Relaxed structures: PtCu

Biaxial strain was applied to PtCu in the (0001) plane. Positive strain is tensile. Indices refer to the conventional cell of the ordered crystal (P3m1). On the cubic axes of the simpler crystal in which Cu and Pt aren't told apart, (0001) is of the type {111}. The atoms and the rest of the lattice relaxed, so that the only stress is the imposed one.

PtCu (P3m1), +0.75% biaxial strain in the (0001) plane, relaxed in r2SCAN (VASP):
{"group": "P3m1", "cell": {"a": 2.726, "c": 12.834}, "sites": [["Cu", "1a", 0, 0, 0.0059], ["Cu", "1a", 0, 0, 0.4886], ["Cu", "1c", "2/3", "1/3", 0.3382], ["Pt", "1b", "1/3", "2/3", 0.1721], ["Pt", "1b", "1/3", "2/3", 0.6529], ["Pt", "1c", "2/3", "1/3", 0.8422]]}

PtCu (P3m1), +0.75% biaxial strain in the (0001) plane, relaxed in LDA (VASP):
{"group": "P3m1", "cell": {"a": 2.698, "c": 12.627}, "sites": [["Cu", "1a", 0, 0, 0.0059], ["Cu", "1a", 0, 0, 0.4884], ["Cu", "1c", "2/3", "1/3", 0.3387], ["Pt", "1b", "1/3", "2/3", 0.1724], ["Pt", "1b", "1/3", "2/3", 0.6531], ["Pt", "1c", "2/3", "1/3", 0.8416]]}

PtCu (P3m1), +1.5% biaxial strain in the (0001) plane, relaxed in r2SCAN (VASP):
{"group": "P3m1", "cell": {"a": 2.747, "c": 12.75}, "sites": [["Cu", "1a", 0, 0, 0.0059], ["Cu", "1a", 0, 0, 0.4887], ["Cu", "1c", "2/3", "1/3", 0.3382], ["Pt", "1b", "1/3", "2/3", 0.1721], ["Pt", "1b", "1/3", "2/3", 0.653], ["Pt", "1c", "2/3", "1/3", 0.8421]]}

PtCu (P3m1), +1.5% biaxial strain in the (0001) plane, relaxed in LDA (VASP):
{"group": "P3m1", "cell": {"a": 2.718, "c": 12.541}, "sites": [["Cu", "1a", 0, 0, 0.0059], ["Cu", "1a", 0, 0, 0.4884], ["Cu", "1c", "2/3", "1/3", 0.3387], ["Pt", "1b", "1/3", "2/3", 0.1724], ["Pt", "1b", "1/3", "2/3", 0.6531], ["Pt", "1c", "2/3", "1/3", 0.8415]]}

PtCu (P3m1), +2.25% biaxial strain in the (0001) plane, relaxed in r2SCAN (VASP):
{"group": "P3m1", "cell": {"a": 2.767, "c": 12.665}, "sites": [["Cu", "1a", 0, 0, 0.0058], ["Cu", "1a", 0, 0, 0.4887], ["Cu", "1c", "2/3", "1/3", 0.3383], ["Pt", "1b", "1/3", "2/3", 0.1721], ["Pt", "1b", "1/3", "2/3", 0.653], ["Pt", "1c", "2/3", "1/3", 0.842]]}

PtCu (P3m1), +2.25% biaxial strain in the (0001) plane, relaxed in LDA (VASP):
{"group": "P3m1", "cell": {"a": 2.738, "c": 12.458}, "sites": [["Cu", "1a", 0, 0, 0.0058], ["Cu", "1a", 0, 0, 0.4884], ["Cu", "1c", "2/3", "1/3", 0.3387], ["Pt", "1b", "1/3", "2/3", 0.1724], ["Pt", "1b", "1/3", "2/3", 0.6532], ["Pt", "1c", "2/3", "1/3", 0.8415]]}

PtCu (P3m1), +2.25% biaxial strain in the (0001) plane, other dimensions held, relaxed in r2SCAN (VASP):
{"group": "P3m1", "cell": {"a": 2.767, "c": 12.921}, "sites": [["Cu", "1a", 0, 0, 0.0057], ["Cu", "1a", 0, 0, 0.4893], ["Cu", "1c", "2/3", "1/3", 0.3378], ["Pt", "1b", "1/3", "2/3", 0.1718], ["Pt", "1b", "1/3", "2/3", 0.6532], ["Pt", "1c", "2/3", "1/3", 0.8423]]}

PtCu (P3m1), +2.25% biaxial strain in the (0001) plane, other dimensions held, relaxed in LDA (VASP):
{"group": "P3m1", "cell": {"a": 2.738, "c": 12.71}, "sites": [["Cu", "1a", 0, 0, 0.0056], ["Cu", "1a", 0, 0, 0.489], ["Cu", "1c", "2/3", "1/3", 0.3383], ["Pt", "1b", "1/3", "2/3", 0.172], ["Pt", "1b", "1/3", "2/3", 0.6535], ["Pt", "1c", "2/3", "1/3", 0.8416]]}
